Relaxed structures: Cd3Be5S4Se4

Hydrostatic pressure was applied to Cd3Be5S4Se4. The atoms and the lattice relaxed at each pressure.

Cd3Be5S4Se4 (P3m1), relaxed in HSE06:
{"group": "P3m1", "cell": {"a": 3.761, "c": 25.576}, "sites": [["Be", "1a", 0, 0, 0.0084], ["Be", "1a", 0, 0, 0.4906], ["Be", "1b", "1/3", "2/3", 0.376], ["Be", "1c", "2/3", "1/3", 0.2701], ["Be", "1c", "2/3", "1/3", 0.6054], ["Cd", "1b", "1/3", "2/3", 0.1471], ["Cd", "1b", "1/3", "2/3", 0.732], ["Cd", "1c", "2/3", "1/3", 0.8867], ["S", "1b", "1/3", "2/3", 0.2448], ["S", "1c", "2/3", "1/3", 0.3516], ["S", "1c", "2/3", "1/3", 0.6861], ["S", "1c", "2/3", "1/3", 0.9846], ["Se", "1a", 0, 0, 0.0943], ["Se", "1a", 0, 0, 0.577], ["Se", "1b", "1/3", "2/3", 0.4623], ["Se", "1b", "1/3", "2/3", 0.8333]]}

Cd3Be5S4Se4 (P3m1), relaxed in r2SCAN+D4:
{"group": "P3m1", "cell": {"a": 3.746, "c": 25.576}, "sites": [["Be", "1a", 0, 0, 0.0082], ["Be", "1a", 0, 0, 0.4908], ["Be", "1b", "1/3", "2/3", 0.3761], ["Be", "1c", "2/3", "1/3", 0.2698], ["Be", "1c", "2/3", "1/3", 0.6056], ["Cd", "1b", "1/3", "2/3", 0.1473], ["Cd", "1b", "1/3", "2/3", 0.7325], ["Cd", "1c", "2/3", "1/3", 0.887], ["S", "1b", "1/3", "2/3", 0.2445], ["S", "1c", "2/3", "1/3", 0.3514], ["S", "1c", "2/3", "1/3", 0.6862], ["S", "1c", "2/3", "1/3", 0.9845], ["Se", "1a", 0, 0, 0.094], ["Se", "1a", 0, 0, 0.577], ["Se", "1b", "1/3", "2/3", 0.4623], ["Se", "1b", "1/3", "2/3", 0.8332]]}

Cd3Be5S4Se4 (P3m1), at 4 GPa, relaxed in HSE06:
{"group": "P3m1", "cell": {"a": 3.681, "c": 25.307}, "sites": [["Be", "1a", 0, 0, 0.0083], ["Be", "1a", 0, 0, 0.4902], ["Be", "1b", "1/3", "2/3", 0.3759], ["Be", "1c", "2/3", "1/3", 0.2703], ["Be", "1c", "2/3", "1/3", 0.6045], ["Cd", "1b", "1/3", "2/3", 0.1484], ["Cd", "1b", "1/3", "2/3", 0.7324], ["Cd", "1c", "2/3", "1/3", 0.8878], ["S", "1b", "1/3", "2/3", 0.2455], ["S", "1c", "2/3", "1/3", 0.3518], ["S", "1c", "2/3", "1/3", 0.685], ["S", "1c", "2/3", "1/3", 0.9852], ["Se", "1a", 0, 0, 0.0939], ["Se", "1a", 0, 0, 0.5763], ["Se", "1b", "1/3", "2/3", 0.462], ["Se", "1b", "1/3", "2/3", 0.8329]]}

Cd3Be5S4Se4 (P3m1), at 4 GPa, relaxed in PBEsol:
{"group": "P3m1", "cell": {"a": 3.653, "c": 25.179}, "sites": [["Be", "1a", 0, 0, 0.0079], ["Be", "1a", 0, 0, 0.4901], ["Be", "1b", "1/3", "2/3", 0.3754], ["Be", "1c", "2/3", "1/3", 0.2696], ["Be", "1c", "2/3", "1/3", 0.6046], ["Cd", "1b", "1/3", "2/3", 0.1487], ["Cd", "1b", "1/3", "2/3", 0.733], ["Cd", "1c", "2/3", "1/3", 0.8884], ["S", "1b", "1/3", "2/3", 0.2454], ["S", "1c", "2/3", "1/3", 0.3517], ["S", "1c", "2/3", "1/3", 0.6852], ["S", "1c", "2/3", "1/3", 0.9853], ["Se", "1a", 0, 0, 0.0938], ["Se", "1a", 0, 0, 0.5764], ["Se", "1b", "1/3", "2/3", 0.4619], ["Se", "1b", "1/3", "2/3", 0.833]]}

Cd3Be5S4Se4 (P3m1), at 4 GPa, relaxed in r2SCAN:
{"group": "P3m1", "cell": {"a": 3.683, "c": 25.371}, "sites": [["Be", "1a", 0, 0, 0.0083], ["Be", "1a", 0, 0, 0.4904], ["Be", "1b", "1/3", "2/3", 0.376], ["Be", "1c", "2/3", "1/3", 0.27], ["Be", "1c", "2/3", "1/3", 0.6048], ["Cd", "1b", "1/3", "2/3", 0.1483], ["Cd", "1b", "1/3", "2/3", 0.7328], ["Cd", "1c", "2/3", "1/3", 0.8879], ["S", "1b", "1/3", "2/3", 0.2451], ["S", "1c", "2/3", "1/3", 0.3516], ["S", "1c", "2/3", "1/3", 0.6852], ["S", "1c", "2/3", "1/3", 0.9849], ["Se", "1a", 0, 0, 0.0938], ["Se", "1a", 0, 0, 0.5764], ["Se", "1b", "1/3", "2/3", 0.462], ["Se", "1b", "1/3", "2/3", 0.8328]]}

Cd3Be5S4Se4 (P3m1), at 4 GPa, relaxed in r2SCAN+D4:
{"group": "P3m1", "cell": {"a": 3.668, "c": 25.314}, "sites": [["Be", "1a", 0, 0, 0.0082], ["Be", "1a", 0, 0, 0.4903], ["Be", "1b", "1/3", "2/3", 0.376], ["Be", "1c", "2/3", "1/3", 0.2701], ["Be", "1c", "2/3", "1/3", 0.6047], ["Cd", "1b", "1/3", "2/3", 0.1485], ["Cd", "1b", "1/3", "2/3", 0.7329], ["Cd", "1c", "2/3", "1/3", 0.8881], ["S", "1b", "1/3", "2/3", 0.2452], ["S", "1c", "2/3", "1/3", 0.3517], ["S", "1c", "2/3", "1/3", 0.685], ["S", "1c", "2/3", "1/3", 0.985], ["Se", "1a", 0, 0, 0.0937], ["Se", "1a", 0, 0, 0.5763], ["Se", "1b", "1/3", "2/3", 0.462], ["Se", "1b", "1/3", "2/3", 0.8328]]}

Cd3Be5S4Se4 (P3m1), at 8 GPa, relaxed in HSE06:
{"group": "P3m1", "cell": {"a": 3.615, "c": 25.09}, "sites": [["Be", "1a", 0, 0, 0.0083], ["Be", "1a", 0, 0, 0.4898], ["Be", "1b", "1/3", "2/3", 0.3758], ["Be", "1c", "2/3", "1/3", 0.2705], ["Be", "1c", "2/3", "1/3", 0.6037], ["Cd", "1b", "1/3", "2/3", 0.1495], ["Cd", "1b", "1/3", "2/3", 0.7328], ["Cd", "1c", "2/3", "1/3", 0.8888], ["S", "1b", "1/3", "2/3", 0.2461], ["S", "1c", "2/3", "1/3", 0.352], ["S", "1c", "2/3", "1/3", 0.684], ["S", "1c", "2/3", "1/3", 0.9856], ["Se", "1a", 0, 0, 0.0937], ["Se", "1a", 0, 0, 0.5756], ["Se", "1b", "1/3", "2/3", 0.4617], ["Se", "1b", "1/3", "2/3", 0.8325]]}

Cd3Be5S4Se4 (P3m1), at 8 GPa, relaxed in PBEsol:
{"group": "P3m1", "cell": {"a": 3.588, "c": 24.971}, "sites": [["Be", "1a", 0, 0, 0.0079], ["Be", "1a", 0, 0, 0.4897], ["Be", "1b", "1/3", "2/3", 0.3754], ["Be", "1c", "2/3", "1/3", 0.2699], ["Be", "1c", "2/3", "1/3", 0.6039], ["Cd", "1b", "1/3", "2/3", 0.1498], ["Cd", "1b", "1/3", "2/3", 0.7333], ["Cd", "1c", "2/3", "1/3", 0.8894], ["S", "1b", "1/3", "2/3", 0.246], ["S", "1c", "2/3", "1/3", 0.3518], ["S", "1c", "2/3", "1/3", 0.6842], ["S", "1c", "2/3", "1/3", 0.9858], ["Se", "1a", 0, 0, 0.0935], ["Se", "1a", 0, 0, 0.5757], ["Se", "1b", "1/3", "2/3", 0.4615], ["Se", "1b", "1/3", "2/3", 0.8326]]}

Cd3Be5S4Se4 (P3m1), at 8 GPa, relaxed in r2SCAN:
{"group": "P3m1", "cell": {"a": 3.618, "c": 25.153}, "sites": [["Be", "1a", 0, 0, 0.0083], ["Be", "1a", 0, 0, 0.49], ["Be", "1b", "1/3", "2/3", 0.3759], ["Be", "1c", "2/3", "1/3", 0.2702], ["Be", "1c", "2/3", "1/3", 0.6041], ["Cd", "1b", "1/3", "2/3", 0.1494], ["Cd", "1b", "1/3", "2/3", 0.7331], ["Cd", "1c", "2/3", "1/3", 0.8888], ["S", "1b", "1/3", "2/3", 0.2457], ["S", "1c", "2/3", "1/3", 0.3518], ["S", "1c", "2/3", "1/3", 0.6842], ["S", "1c", "2/3", "1/3", 0.9854], ["Se", "1a", 0, 0, 0.0935], ["Se", "1a", 0, 0, 0.5757], ["Se", "1b", "1/3", "2/3", 0.4617], ["Se", "1b", "1/3", "2/3", 0.8325]]}

Cd3Be5S4Se4 (P3m1), at 8 GPa, relaxed in r2SCAN+D4:
{"group": "P3m1", "cell": {"a": 3.604, "c": 25.101}, "sites": [["Be", "1a", 0, 0, 0.0082], ["Be", "1a", 0, 0, 0.49], ["Be", "1b", "1/3", "2/3", 0.3759], ["Be", "1c", "2/3", "1/3", 0.2703], ["Be", "1c", "2/3", "1/3", 0.604], ["Cd", "1b", "1/3", "2/3", 0.1496], ["Cd", "1b", "1/3", "2/3", 0.7332], ["Cd", "1c", "2/3", "1/3", 0.889], ["S", "1b", "1/3", "2/3", 0.2458], ["S", "1c", "2/3", "1/3", 0.3518], ["S", "1c", "2/3", "1/3", 0.6841], ["S", "1c", "2/3", "1/3", 0.9855], ["Se", "1a", 0, 0, 0.0934], ["Se", "1a", 0, 0, 0.5756], ["Se", "1b", "1/3", "2/3", 0.4616], ["Se", "1b", "1/3", "2/3", 0.8324]]}

Cd3Be5S4Se4 (P3m1), at 12 GPa, relaxed in HSE06:
{"group": "P3m1", "cell": {"a": 3.559, "c": 24.908}, "sites": [["Be", "1a", 0, 0, 0.0084], ["Be", "1a", 0, 0, 0.4896], ["Be", "1b", "1/3", "2/3", 0.3758], ["Be", "1c", "2/3", "1/3", 0.2707], ["Be", "1c", "2/3", "1/3", 0.6031], ["Cd", "1b", "1/3", "2/3", 0.1504], ["Cd", "1b", "1/3", "2/3", 0.7331], ["Cd", "1c", "2/3", "1/3", 0.8896], ["S", "1b", "1/3", "2/3", 0.2466], ["S", "1c", "2/3", "1/3", 0.3521], ["S", "1c", "2/3", "1/3", 0.6831], ["S", "1c", "2/3", "1/3", 0.986], ["Se", "1a", 0, 0, 0.0934], ["Se", "1a", 0, 0, 0.575], ["Se", "1b", "1/3", "2/3", 0.4614], ["Se", "1b", "1/3", "2/3", 0.8323]]}

Cd3Be5S4Se4 (P3m1), at 12 GPa, relaxed in PBEsol:
{"group": "P3m1", "cell": {"a": 3.532, "c": 24.799}, "sites": [["Be", "1a", 0, 0, 0.0081], ["Be", "1a", 0, 0, 0.4894], ["Be", "1b", "1/3", "2/3", 0.3754], ["Be", "1c", "2/3", "1/3", 0.2702], ["Be", "1c", "2/3", "1/3", 0.6032], ["Cd", "1b", "1/3", "2/3", 0.1508], ["Cd", "1b", "1/3", "2/3", 0.7335], ["Cd", "1c", "2/3", "1/3", 0.8902], ["S", "1b", "1/3", "2/3", 0.2465], ["S", "1c", "2/3", "1/3", 0.352], ["S", "1c", "2/3", "1/3", 0.6832], ["S", "1c", "2/3", "1/3", 0.9862], ["Se", "1a", 0, 0, 0.0933], ["Se", "1a", 0, 0, 0.575], ["Se", "1b", "1/3", "2/3", 0.4612], ["Se", "1b", "1/3", "2/3", 0.8323]]}

Cd3Be5S4Se4 (P3m1), at 12 GPa, relaxed in r2SCAN:
{"group": "P3m1", "cell": {"a": 3.562, "c": 24.967}, "sites": [["Be", "1a", 0, 0, 0.0083], ["Be", "1a", 0, 0, 0.4898], ["Be", "1b", "1/3", "2/3", 0.3759], ["Be", "1c", "2/3", "1/3", 0.2705], ["Be", "1c", "2/3", "1/3", 0.6035], ["Cd", "1b", "1/3", "2/3", 0.1502], ["Cd", "1b", "1/3", "2/3", 0.7334], ["Cd", "1c", "2/3", "1/3", 0.8896], ["S", "1b", "1/3", "2/3", 0.2462], ["S", "1c", "2/3", "1/3", 0.3519], ["S", "1c", "2/3", "1/3", 0.6834], ["S", "1c", "2/3", "1/3", 0.9857], ["Se", "1a", 0, 0, 0.0933], ["Se", "1a", 0, 0, 0.5751], ["Se", "1b", "1/3", "2/3", 0.4614], ["Se", "1b", "1/3", "2/3", 0.8322]]}

Cd3Be5S4Se4 (P3m1), at 12 GPa, relaxed in r2SCAN+D4:
{"group": "P3m1", "cell": {"a": 3.549, "c": 24.922}, "sites": [["Be", "1a", 0, 0, 0.0083], ["Be", "1a", 0, 0, 0.4897], ["Be", "1b", "1/3", "2/3", 0.3759], ["Be", "1c", "2/3", "1/3", 0.2705], ["Be", "1c", "2/3", "1/3", 0.6034], ["Cd", "1b", "1/3", "2/3", 0.1505], ["Cd", "1b", "1/3", "2/3", 0.7335], ["Cd", "1c", "2/3", "1/3", 0.8898], ["S", "1b", "1/3", "2/3", 0.2463], ["S", "1c", "2/3", "1/3", 0.352], ["S", "1c", "2/3", "1/3", 0.6832], ["S", "1c", "2/3", "1/3", 0.9858], ["Se", "1a", 0, 0, 0.0932], ["Se", "1a", 0, 0, 0.575], ["Se", "1b", "1/3", "2/3", 0.4613], ["Se", "1b", "1/3", "2/3", 0.8322]]}

Cd3Be5S4Se4 (P3m1), at 16 GPa, relaxed in HSE06:
{"group": "P3m1", "cell": {"a": 3.51, "c": 24.751}, "sites": [["Be", "1a", 0, 0, 0.0085], ["Be", "1a", 0, 0, 0.4893], ["Be", "1b", "1/3", "2/3", 0.3757], ["Be", "1c", "2/3", "1/3", 0.2709], ["Be", "1c", "2/3", "1/3", 0.6026], ["Cd", "1b", "1/3", "2/3", 0.1512], ["Cd", "1b", "1/3", "2/3", 0.7333], ["Cd", "1c", "2/3", "1/3", 0.8903], ["S", "1b", "1/3", "2/3", 0.247], ["S", "1c", "2/3", "1/3", 0.3522], ["S", "1c", "2/3", "1/3", 0.6823], ["S", "1c", "2/3", "1/3", 0.9863], ["Se", "1a", 0, 0, 0.0932], ["Se", "1a", 0, 0, 0.5744], ["Se", "1b", "1/3", "2/3", 0.4611], ["Se", "1b", "1/3", "2/3", 0.832]]}

Cd3Be5S4Se4 (P3m1), at 16 GPa, relaxed in PBEsol:
{"group": "P3m1", "cell": {"a": 3.483, "c": 24.654}, "sites": [["Be", "1a", 0, 0, 0.0082], ["Be", "1a", 0, 0, 0.4892], ["Be", "1b", "1/3", "2/3", 0.3753], ["Be", "1c", "2/3", "1/3", 0.2704], ["Be", "1c", "2/3", "1/3", 0.6027], ["Cd", "1b", "1/3", "2/3", 0.1516], ["Cd", "1b", "1/3", "2/3", 0.7338], ["Cd", "1c", "2/3", "1/3", 0.891], ["S", "1b", "1/3", "2/3", 0.247], ["S", "1c", "2/3", "1/3", 0.352], ["S", "1c", "2/3", "1/3", 0.6824], ["S", "1c", "2/3", "1/3", 0.9866], ["Se", "1a", 0, 0, 0.0931], ["Se", "1a", 0, 0, 0.5744], ["Se", "1b", "1/3", "2/3", 0.4608], ["Se", "1b", "1/3", "2/3", 0.8321]]}

Cd3Be5S4Se4 (P3m1), at 16 GPa, relaxed in r2SCAN:
{"group": "P3m1", "cell": {"a": 3.513, "c": 24.809}, "sites": [["Be", "1a", 0, 0, 0.0084], ["Be", "1a", 0, 0, 0.4895], ["Be", "1b", "1/3", "2/3", 0.3758], ["Be", "1c", "2/3", "1/3", 0.2707], ["Be", "1c", "2/3", "1/3", 0.6029], ["Cd", "1b", "1/3", "2/3", 0.151], ["Cd", "1b", "1/3", "2/3", 0.7337], ["Cd", "1c", "2/3", "1/3", 0.8903], ["S", "1b", "1/3", "2/3", 0.2466], ["S", "1c", "2/3", "1/3", 0.352], ["S", "1c", "2/3", "1/3", 0.6826], ["S", "1c", "2/3", "1/3", 0.9861], ["Se", "1a", 0, 0, 0.0931], ["Se", "1a", 0, 0, 0.5746], ["Se", "1b", "1/3", "2/3", 0.4611], ["Se", "1b", "1/3", "2/3", 0.832]]}

Cd3Be5S4Se4 (P3m1), at 16 GPa, relaxed in r2SCAN+D4:
{"group": "P3m1", "cell": {"a": 3.501, "c": 24.768}, "sites": [["Be", "1a", 0, 0, 0.0084], ["Be", "1a", 0, 0, 0.4894], ["Be", "1b", "1/3", "2/3", 0.3758], ["Be", "1c", "2/3", "1/3", 0.2707], ["Be", "1c", "2/3", "1/3", 0.6028], ["Cd", "1b", "1/3", "2/3", 0.1512], ["Cd", "1b", "1/3", "2/3", 0.7337], ["Cd", "1c", "2/3", "1/3", 0.8905], ["S", "1b", "1/3", "2/3", 0.2467], ["S", "1c", "2/3", "1/3", 0.3521], ["S", "1c", "2/3", "1/3", 0.6824], ["S", "1c", "2/3", "1/3", 0.9862], ["Se", "1a", 0, 0, 0.093], ["Se", "1a", 0, 0, 0.5744], ["Se", "1b", "1/3", "2/3", 0.461], ["Se", "1b", "1/3", "2/3", 0.8319]]}
